Relaxed structures: La4PdNiO8

Hydrostatic pressure was applied to La4PdNiO8. The atoms and the lattice relaxed at each pressure.

La4PdNiO8 (C2/m), at 1.5 GPa, spin-polarized, not the ground state, relaxed in PBE:
{"group": "C2/m", "cell": {"a": 13.376, "b": 3.918, "c": 8.023, "beta": 101.22}, "sites": [["La", "4i", 0.1192, 0.5, 0.7755], ["La", "4i", 0.1534, 0.5, 0.3162], ["Ni", "2c", 0, 0, 0.5], ["O", "2b", 0, 0.5, 0], ["O", "2d", 0, 0.5, 0.5], ["O", "4i", 0.0024, 0, 0.2545], ["O", "4i", 0.166, 0, 0.5738], ["O", "4i", 0.2108, 0, 0.1827], ["Pd", "2a", 0, 0, 0]]}

La4PdNiO8 (C2/m), at 3 GPa, spin-polarized, not the ground state, relaxed in PBE:
{"group": "C2/m", "cell": {"a": 13.328, "b": 3.905, "c": 7.949, "beta": 102.07}, "sites": [["La", "4i", 0.1217, 0.5, 0.7803], ["La", "4i", 0.1513, 0.5, 0.3157], ["Ni", "2c", 0, 0, 0.5], ["O", "2b", 0, 0.5, 0], ["O", "2d", 0, 0.5, 0.5], ["O", "4i", 0.0009, 0, 0.2552], ["O", "4i", 0.1673, 0, 0.5746], ["O", "4i", 0.2077, 0, 0.1754], ["Pd", "2a", 0, 0, 0]]}

La4PdNiO8 (C2/m), at 4.5 GPa, spin-polarized, not the ground state, relaxed in PBE:
{"group": "C2/m", "cell": {"a": 13.291, "b": 3.892, "c": 7.886, "beta": 102.7}, "sites": [["La", "4i", 0.1237, 0.5, 0.7844], ["La", "4i", 0.1497, 0.5, 0.3157], ["Ni", "2c", 0, 0, 0.5], ["O", "2b", 0, 0.5, 0], ["O", "2d", 0, 0.5, 0.5], ["O", "4i", 0.0003, 0, 0.7445], ["O", "4i", 0.1685, 0, 0.575], ["O", "4i", 0.2054, 0, 0.1691], ["Pd", "2a", 0, 0, 0]]}
